Relaxed structures: Zr2CSi

Films of Zr2CSi with (100) faces were cut to different thicknesses. Each has the bulk's composition, and bare surfaces. Indices refer to the conventional cell of the ordered crystal (Pmn21). The in-plane lattice was held at the bulk's, and all atoms relaxed.

Zr2CSi (Pmn21), relaxed in PBEsol (GPAW):
{"group": "Pmn2_1", "cell": {"a": 3.214, "b": 7.164, "c": 5.218}, "sites": [["C", "2a", 0, 0.6883, 0.6753], ["Si", "2a", 0, 0.2058, 0.8627], ["Zr", "2a", 0, 0.1132, 0.3499], ["Zr", "2a", 0, 0.5372, 0.1122]]}

The (100) surface of Zr2CSi (Pmn21), 4.8 Å film, relaxed in PBEsol (GPAW):
12
Lattice="7.1651 0 0 0 5.2226 0 0 0 16.2161" pbc="T T F"
Zr 3.255 3.422 6.485
C 2.005 0.13 6.598
Zr 6.562 4.68 6.609
Si 5.69 2.193 6.701
Zr 3.795 0.614 8.108
Zr 0.975 1.725 8.108
C 4.97 3.806 8.108
Si 1.476 4.337 8.108
Si 5.69 2.193 9.515
C 2.005 0.13 9.618
Zr 6.562 4.68 9.607
Zr 3.255 3.422 9.731

The (100) surface of Zr2CSi (Pmn21), 6.4 Å film, relaxed in PBEsol (GPAW):
16
Lattice="7.1651 0 0 0 5.2226 0 0 0 17.8242" pbc="T T F"
Zr 3.07 3.396 6.513
Zr 6.643 4.684 6.631
Si 5.578 2.248 6.746
C 1.864 0.1 6.76
C 4.857 3.852 7.794
Zr 3.73 0.579 8.072
Zr 0.883 1.727 8.095
Si 1.413 4.304 8.354
Si 5.752 1.693 9.47
Zr 6.282 4.338 9.729
Zr 3.435 3.19 9.753
C 2.308 1.241 10.03
C 5.301 2.711 11.064
Si 1.587 4.859 11.078
Zr 0.522 2.073 11.193
Zr 4.095 0.785 11.311

The (100) surface of Zr2CSi (Pmn21), 8.0 Å film, relaxed in PBEsol (GPAW):
20
Lattice="7.1651 0 0 0 5.2226 0 0 0 19.4323" pbc="T T F"
Zr 3.07 3.381 6.523
C 1.932 0.124 6.733
Zr 6.764 4.716 6.66
Si 5.646 2.308 6.936
C 4.885 3.94 7.748
Zr 3.823 0.592 8.047
Zr 0.918 1.785 8.11
Si 1.505 4.403 8.377
C 2.223 0.577 9.716
Si 5.795 1.677 9.716
Zr 3.508 3.186 9.716
Zr 6.289 4.291 9.716
Si 1.505 4.403 11.056
Zr 0.918 1.785 11.322
Zr 3.823 0.592 11.385
C 4.885 3.94 11.684
Si 5.646 2.308 12.497
C 1.932 0.124 12.699
Zr 6.764 4.716 12.773
Zr 3.07 3.381 12.91

The (100) surface of Zr2CSi (Pmn21), 9.6 Å film, relaxed in PBEsol (GPAW):
24
Lattice="7.1651 0 0 0 5.2226 0 0 0 21.0403" pbc="T T F"
Zr 2.975 3.439 6.5
Si 5.601 2.344 6.655
Zr 6.729 4.757 6.67
C 1.879 0.155 6.75
C 4.806 3.821 7.731
Zr 3.848 0.61 8.015
Zr 0.84 1.837 8.123
Si 1.497 4.527 8.479
C 2.274 0.918 9.637
Zr 3.396 3.079 9.692
Zr 6.245 4.229 9.665
Si 5.761 1.619 9.769
Zr 3.769 0.467 11.348
Si 1.404 4.231 11.272
Zr 0.92 1.618 11.376
C 4.891 3.53 11.403
Si 5.668 1.916 12.561
Zr 6.325 4.449 12.917
Zr 3.317 3.222 13.025
C 2.36 1.21 13.309
C 5.286 2.766 14.29
Zr 0.436 2.146 14.37
Si 1.565 4.955 14.385
Zr 4.19 0.828 14.54
